Relaxed structures: Cu2InGaSe4

In Cu2InGaSe4, every Se atom was replaced by S or Te. Each began in the structure of Cu2InGaSe4, and the atoms and the lattice relaxed within its symmetry.

Cu2InGaS4 (I-4), relaxed in PBEsol (VASP):
{"group": "I-4", "cell": {"a": 5.378, "c": 10.789}, "sites": [["Cu", "2a", 0, 0, 0], ["Cu", "2c", 0, 0.5, 0.25], ["Ga", "2d", 0, 0.5, 0.75], ["In", "2b", 0, 0, 0.5], ["S", "8g", 0.2323, 0.2346, 0.1315]]}

Cu2InGaS4 (I-4), held on the lattice of Cu2InGaSe4, relaxed in PBEsol (VASP):
{"group": "I-4", "cell": {"a": 5.667, "c": 11.366}, "sites": [["Cu", "2a", 0, 0, 0], ["Cu", "2c", 0, 0.5, 0.25], ["Ga", "2d", 0, 0.5, 0.75], ["In", "2b", 0, 0, 0.5], ["S", "8g", 0.235, 0.7618, 0.869]]}
